Crystal record: Rb4Pd2Se3S (Cm)

This crystal was derived from K2PdS2 (Immm) by replacing K by Rb, then replacing 75% of the S by Se in an ordered pattern.

The DFT code relaxed the cell in r2SCAN, with the DFT code's soft PAW datasets, plane waves to 500 eV, Gaussian smearing of 0.02 eV. A copy was also relaxed with the hybrid HSE06 and PBEsol.

Computing times, on virtual CPUs of a shared AMD EPYC server
Method | k-points | One run
r2SCAN | 5×5×4 | 2.4 min on 1 CPU
PBEsol | 5×5×4 | 66 s on 1 CPU
r2SCAN+D3(BJ) | 5×5×4 | 79 s on 1 CPU
HSE06 | 3×3×2 | 1.8 min on 1 CPU
One run is the wall time to compute the 10-atom cell from scratch, at fixed geometry with those k-points, plus any analysis of its bands, orbitals and charges, which differs between methods. Semilocal runs correct the energies, forces and stresses of HSE06 for a coarse k-mesh, and a single run's time leaves them out.

The formation energy's elemental references include the S8 molecule. The HSE06 k-mesh is coarse, which can put its gap about 0.05 eV off.

The crystal is monoclinic (Cm). Its primitive cell in extended XYZ format, in Å:
10
Lattice="-1.8848 5.0379 -3.7978 1.8848 5.0379 3.7978 7.5346 0 0.0024" pbc="T T T"
Se 1.886 5.038 2.226
Se 5.65 5.038 2.171
Se 5.646 5.038 -2.134
S 1.883 5.038 -2.227
Rb 0.034 3.102 -0.032
Rb 3.737 3.075 -0.025
Rb 0.034 6.974 -0.032
Rb 3.737 7.001 -0.025
Pd 0.028 5.038 -3.753
Pd 3.735 5.038 -3.755

Property | Method and value
Band gap (eV) | r2SCAN gives 1.16, HSE06 gives 1.96, PBEsol gives 0.88
Formation energy (eV/atom) | r2SCAN gives −1.054, HSE06 gives −1.030, PBEsol gives −0.896
Volume per atom (Å³) | r2SCAN gives 28.83, HSE06 gives 29.05, PBEsol gives 27.87
Mean static permittivity | r2SCAN gives 8.9
Bulk modulus (GPa) | HSE06 gives 30, PBEsol gives 31
Mean electronic permittivity | r2SCAN gives 5.53

In r2SCAN the gap is indirect; the valence edge is mainly Se p and Pd d.

At 0 K, r2SCAN finds no imaginary vibration at the zone centre. Its r2SCAN energy of mixing from Rb2PdS2 and Rb2PdSe2 in the Immm structure is +4 meV/atom.